Tetragonal NbPtSiP from first principles

NbPtSiP was built from ZrPtSiP (P4/nmm; itself made from ZrCuSiAs by substitution) by replacing Zr by Nb.

How was it computed?
We optimised the atoms and lattice with plane-wave PBEsol in VASP, keeping the symmetry. For comparison we relaxed it with the machine-learned potential MACE-MPA-0.

Computing times, on virtual CPUs of a shared server
Method | k-points | One run
PBEsol (VASP) | 10×10×4 | 4.1 min on 1 CPU
MACE-MPA-0 | n/a | under 1 s on 1 CPU
One run is the wall time to compute the 8-atom cell from scratch, at fixed geometry with those k-points, plus any analysis of its bands, orbitals and charges, which differs between methods.

A machine-learned potential finds that this structure, once disturbed, distorts and gains at least 188 meV per atom. The density of states is a broadened average over interpolated bands, and can be 20% or more from the value at the Fermi level itself. The formation energy's elemental references include orthorhombic P.

What does the calculation predict?
Property | PBEsol | MACE-MPA-0
Formation energy (eV/atom) | −0.484 | −0.471
Volume per atom (Å³) | 14.96 | 15.31
Density of states at E_F (states/eV per atom) | 0.39 | n/a

It has no band gap in PBEsol, and the states at the Fermi level are mainly Nb d and Pt d.

What is known of its stability?
At 0 K, MACE-MPA-0 finds it unstable, with imaginary vibration at the zone centre (down to 90i cm⁻¹).

Where are the atoms?
{"space_group": "P4/nmm (No. 129, origin choice 1)", "abc_angstrom": [3.631, 3.631, 9.081], "angles": [90, 90, 90], "sites": [["Si", "2a", 0, 0, 0], ["P", "2c", 0, 0.5, 0.3077], ["Nb", "2c", 0.5, 0, 0.215], ["Pt", "2b", 0, 0, 0.5]]}